Crystal record: EuFe4Co2Ge6 (Cmcm)

The starting structure is that of DyFe6Sn6 (Cmcm), with Dy replaced by Eu, the Fe on one of its sites replaced by Co, and Sn replaced by Ge.

Method
VASP relaxed the atoms and the lattice in PBE+U, with PBE PAW potentials (Fe_pv, Co, Ge_d, Eu), a 520 eV cutoff, Gaussian smearing of 0.1 eV, U = 6 eV on Eu f and 4×4×5 k-points along the computed cell's own vectors. The spins are collinear and spin–orbit coupling is left out, so no moment has an orbital part. An atom's moment is the part within a sphere round it, so the atoms' moments needn't add up to the cell's. In a test, such moments on V to Ni lay typically 0.2 to 0.4 μB from measured ordered moments. In a test, a search of spin orders like the one below ended with antiparallel spins for three in four known antiferromagnets, and with parallel ones for seven in eight ferromagnets.

Computing times, on virtual CPUs of a shared server
Method | k-points | Work | Runs | Total CPU time
PBE+U (VASP) | 4×4×5 | 1 cell of 26 atoms, relaxed | 4 | 66 h
A total includes any relaxation, mostly from another method's geometry, and further runs for band edges, spin states, other properties or references, whose cells and meshes can differ.

The PBE+U formation energy is against the pure elements, each relaxed by the same method, and has no fitted corrections. In a test on known compounds, such values lay typically 0.05 eV per atom from measured enthalpies, and over 0.18 in one case of ten. It doesn't show whether the crystal is stable against other compounds.

Results
Net spin moment of the 26-atom cell: PBE+U gives 1.90 μB
Formation energy: PBE+U gives −0.195 eV/atom
Volume: PBE+U gives 14.09 Å³ per atom

In PBE+U the state given has antiparallel spins that don't cancel, and no gap or one of under 0.1 eV. Its spins started with sizes of 3 μB on Fe, 2.5 μB on Co and 7 μB on Eu. The crystal was first relaxed from a start with the spin of Eu opposed to those of the 3d metals, and two other patterns of signs were then tried at that geometry. The first state is the one given. The nearest other had parallel spins, with a net moment of 26.03 μB for this cell, and lay 19 meV per atom of Eu or Fe above it. An order that wasn't tried may lie lower. The relaxation kept the symmetry of the atoms and their starting spins. Any distortions of under 0.02 Å were then averaged out.

Structure
The crystal is orthorhombic (Cmcm). Its 26-atom cell in POSCAR format:
EuFe4Co2Ge6
1.0
4.0614 -8.7721 0
4.0614 8.7721 0
0 0 5.1422
Fe Co Ge Eu
8 4 12 2
Direct
0.7474 0.7474 0.5
0.7474 0.7474 0
0.2526 0.2526 0.5
0.2526 0.2526 0
0.6246 0.8696 0.75
0.8696 0.6246 0.25
0.3754 0.1304 0.25
0.1304 0.3754 0.75
0.5 0 0.5
0 0.5 0.5
0.5 0 0
0 0.5 0
0.5248 0.7809 0.25
0.7809 0.5248 0.75
0.4752 0.2191 0.75
0.2191 0.4752 0.25
0.9575 0.0425 0.75
0.0425 0.9575 0.25
0.4591 0.5409 0.75
0.5409 0.4591 0.25
0.7881 0.2119 0.75
0.2119 0.7881 0.25
0.2954 0.7046 0.75
0.7046 0.2954 0.25
0.8728 0.1272 0.25
0.1272 0.8728 0.75

Spin moments in μB, in the same order of atoms:
PBE+U: −1.80 −1.80 −1.80 −1.80 −1.54 −1.54 −1.54 −1.54 0.03 0.03 0.03 0.03 0.05 0.05 0.05 0.05 0.07 0.07 0.07 0.07 0.02 0.02 0.03 0.03 6.70 6.70